Relaxed structures: HfAuIn

Films of HfAuIn with (001) faces were cut to different thicknesses. Each has the bulk's composition, and bare surfaces. Indices refer to the conventional cell of the ordered crystal (Cmcm). The in-plane lattice was held at the bulk's, and all atoms relaxed.

HfAuIn (Cmcm), relaxed in r2SCAN:
{"group": "Cmcm", "cell": {"a": 3.432, "b": 21.989, "c": 3.425}, "sites": [["Au", "4c", 0, 0.3627, 0.75], ["Hf", "4c", 0, 0.2065, 0.75], ["In", "4c", 0, 0.0565, 0.75]]}

HfAuIn (Cmcm), relaxed in PBEsol:
{"group": "Cmcm", "cell": {"a": 3.399, "b": 21.893, "c": 3.395}, "sites": [["Au", "4c", 0, 0.3628, 0.75], ["Hf", "4c", 0, 0.2067, 0.75], ["In", "4c", 0, 0.0564, 0.75]]}

The (001) surface of HfAuIn (Cmcm), 5.1 Å film, relaxed in r2SCAN:
9
Lattice="3.4315 0 0 -1.7158 10.9957 0 0 0 16.3798" pbc="T T F"
Au 1.714 3.55 6.149
In 1.714 9.65 6.44
Hf 1.714 6.26 6.7
In -0.001 1.094 8.19
Hf -0.001 4.216 8.19
Au -0.001 7.969 8.19
Hf 1.714 6.26 9.68
In 1.715 9.65 9.94
Au 1.714 3.55 10.23

The (001) surface of HfAuIn (Cmcm), 5.1 Å film, relaxed in PBEsol:
9
Lattice="3.3985 0 0 -1.6992 10.9468 0 0 0 16.3798" pbc="T T F"
Au 1.698 3.495 6.187
In 1.698 9.628 6.472
Hf 1.698 6.219 6.705
In -0.001 1.139 8.19
Hf -0.001 4.214 8.19
Au -0.001 7.93 8.19
Hf 1.698 6.219 9.675
In 1.697 9.628 9.908
Au 1.698 3.495 10.193

The (001) surface of HfAuIn (Cmcm), 6.8 Å film, relaxed in r2SCAN:
12
Lattice="3.4315 0 0 -1.7158 10.9957 0 0 0 18.0697" pbc="T T F"
Au 1.714 4.079 6.017
In -0.001 1.811 6.755
Hf 1.714 6.818 6.815
In 1.714 10.126 7.767
Hf -0.002 4.733 8.039
Au -0.002 8.081 8.584
Au 1.714 2.915 9.485
Hf 1.714 6.263 10.03
In -0.001 0.869 10.302
Hf -0.002 4.178 11.255
In 1.714 9.185 11.314
Au -0.002 6.917 12.053

The (001) surface of HfAuIn (Cmcm), 6.8 Å film, relaxed in PBEsol:
12
Lattice="3.3985 0 0 -1.6992 10.9468 0 0 0 18.0697" pbc="T T F"
Au 1.698 4.078 6.018
In -0.003 1.83 6.841
Hf 1.698 6.794 6.818
In 1.697 10.084 7.762
Hf -0.002 4.724 8.043
Au -0.002 8.039 8.609
Au 1.697 2.908 9.461
Hf 1.697 6.223 10.027
In -0.001 0.863 10.308
In 1.699 9.117 11.228
Hf -0.002 4.152 11.251
Au -0.002 6.869 12.052

The (001) surface of HfAuIn (Cmcm), 8.4 Å film, relaxed in r2SCAN:
15
Lattice="3.4315 0 0 -1.7158 10.9957 0 0 0 19.7596" pbc="T T F"
Au 1.714 3.713 6.065
In 1.714 9.662 6.484
Hf 1.714 6.43 6.612
In -0.002 1.147 8.148
Hf -0.002 4.382 8.106
Au -0.002 7.871 8.25
Au 1.714 2.907 9.88
Hf 1.714 6.244 9.88
In 1.714 9.625 9.88
Au -0.002 7.871 11.509
In -0.002 1.147 11.612
Hf -0.002 4.382 11.653
Hf 1.714 6.43 13.148
In 1.714 9.662 13.276
Au 1.714 3.713 13.694

The (001) surface of HfAuIn (Cmcm), 8.4 Å film, relaxed in PBEsol:
15
Lattice="3.3985 0 0 -1.6992 10.9468 0 0 0 19.7596" pbc="T T F"
Au 1.697 3.576 6.211
In 1.697 9.607 6.517
Hf 1.697 6.351 6.621
In -0.002 1.206 8.055
Hf -0.002 4.4 8.162
Au -0.002 7.85 8.249
Au 1.697 2.891 9.88
Hf 1.697 6.274 9.88
In 1.697 9.667 9.88
Au -0.002 7.85 11.511
Hf -0.002 4.4 11.597
In -0.002 1.206 11.705
Hf 1.697 6.351 13.139
In 1.697 9.607 13.243
Au 1.697 3.576 13.548
